AuS2I (C2221)

This crystal was built from AuS2Br (C2221) by replacing Br by I.

How was it computed?
HSE06+D3: hybrid DFT (VASP), gave the structure
r2SCAN+D3(BJ): meta-GGA DFT (VASP), relaxed for itself

Computing times, on virtual CPUs of a shared Intel Xeon server
Method | k-points | One run
HSE06+D3 (VASP) | 3×3×4 | 4 min on 12 CPUs
r2SCAN+D3(BJ) (VASP) | 4×4×6 | 3 min on 1 CPU
r2SCAN+rVV10 (VASP) | 4×4×6 | 3.7 min on 4 CPUs
SCAN+rVV10 (VASP) | 4×4×6 | 4.1 min on 1 CPU
DD-r2SCANH (VASP) | 2×2×4 | 2.5 min on 4 CPUs
One run is the wall time to compute the 8-atom cell from scratch, at fixed geometry with those k-points, plus any analysis of its bands, orbitals and charges, which differs between methods. One run of DD-r2SCANH (VASP) leaves out the run for its permittivity. Semilocal runs correct the energies, forces and stresses of HSE06+D3 (VASP) for a coarse k-mesh, and a single run's time leaves them out.

A machine-learned potential finds that this structure, once disturbed, distorts and gains at least 10 meV per atom. Spin-orbit coupling is left out of the properties listed below, though the crystal holds I. The formation energy's elemental references include the I2 molecule and the S8 molecule. HSE06+D3 (VASP): In tests on layered crystals, this functional mostly had a layer's own lattice within 1%, but put the layers 2 to 3% too far apart. The HSE06+D3 k-mesh is coarse, which can put its gap about 0.05 eV off.

Where are the atoms?
The crystal is orthorhombic (C2221). Its primitive cell in JSON:
{"lattice_angstrom": [[4.2983, -6.2013, 0.0], [4.2983, 6.2013, 0.0], [0.0, 0.0, 4.4451]], "species": ["S", "S", "S", "S", "I", "I", "Au", "Au"], "fractional": [[0.7155, 0.503, 0.2964], [0.2845, 0.497, 0.7964], [0.503, 0.7155, 0.7036], [0.497, 0.2845, 0.2036], [0.8685, 0.1315, 0.75], [0.1315, 0.8685, 0.25], [0.2215, 0.2215, 0.5], [0.7785, 0.7785, 0.0]]}

What does the calculation predict?
Method | Band gap (eV) | Formation energy (eV/atom) | Volume per atom (Å³) | Harmonic-mean electron mass (m_e)
HSE06+D3 | 1.22 | n/a | 29.62 | n/a
r2SCAN+D3(BJ) | 0.84 | −0.154 | 28.68 | 0.443

In HSE06+D3 the valence edge is mainly I p and S p. LDA in the program GPAW disagrees on the harmonic-mean electron mass, giving 0.699 m_e. Local-orbital LDA in the program SIESTA disagrees on the volume per atom, giving 25.63 Å³.

What is known of its stability?
At 0 K, rev-vdW-DF2 in the program VASP finds almost no stiffness against one strain.